V3CrRh20 (Fmm2)

This crystal was derived from CrRh5 (P-62m) by replacing 75% of the Cr by V in an ordered pattern.

Method
We optimised the atoms and lattice with plane-wave r2SCAN in our DFT code, keeping the symmetry. We then ran GAM (VASP) on the result. For comparison we relaxed it with the hybrid HSE06 (our DFT code) and the machine-learned potential SevenNet-0.

Computing times, on virtual CPUs of a shared AMD EPYC server
Method | k-points | One run
r2SCAN (our DFT code) | 5×5×5 | 5.1 min on 2 CPUs
GAM (VASP) | 5×5×5 | not given
r2SCAN+rVV10 (our DFT code) | 5×5×5 | 1.9 min on 2 CPUs
HSE06 (our DFT code) | 5×5×5 | 2.7 min on 16 CPUs
SevenNet-0 | n/a | under 1 s on 1 CPU
One run is the wall time to compute the 24-atom cell from scratch, at fixed geometry with those k-points, plus any analysis of its bands, orbitals and charges, which differs between methods.

The properties listed below are for a state with no moment on Cr. HSE06 tends to make a metal's bands too wide and its moments too large, so a GGA is often nearer to measurement. GAM is a nonseparable gradient functional of the Minnesota family, made for molecules, including those with transition metals. The density of states is a broadened average over interpolated bands, and can be 20% or more from the value at the Fermi level itself. The k-mesh alone can make changes of about 3% in the density of states, so its trend here is hardly resolved.

Structure
Orthorhombic, Fmm2 (No. 42), with a = 8.563 Å, b = 16.185 Å, c = 9.342 Å
V 8c (0, 0.2502, 0.250), 4a (0, 0, 0.500)
Cr 4a (0, 0, 0.000)
Rh 8c (0, 0.0827, 0.250), 8c (0, 0.3336, 0.001), 8c (0, 0.3337, 0.500), 8c (0, 0.4167, 0.250), 8b (1/4, 1/4, 0.083), 8d (0.251, 0, 0.335), 16e (0.249, 0.0826, 0.083), 16e (0.249, 0.1669, 0.333)

Properties
Method | Formation energy (eV/atom) | Volume per atom (Å³) | Bulk modulus (GPa) | Density of states within 0.4 eV of E_F (states/eV per atom)
r2SCAN | −0.195 | 13.49 | n/a | 1.10
HSE06 | −0.177 | 13.24 | n/a | 0.82
SevenNet-0 | −0.185 | 14.04 | 244 | n/a
GAM | n/a | n/a | n/a | 1.23

It has no band gap in r2SCAN, and the states at the Fermi level are mainly Rh d. It has none in HSE06 either.

Stability
At 0 K, PBEsol in our DFT code finds no imaginary vibration at the zone centre.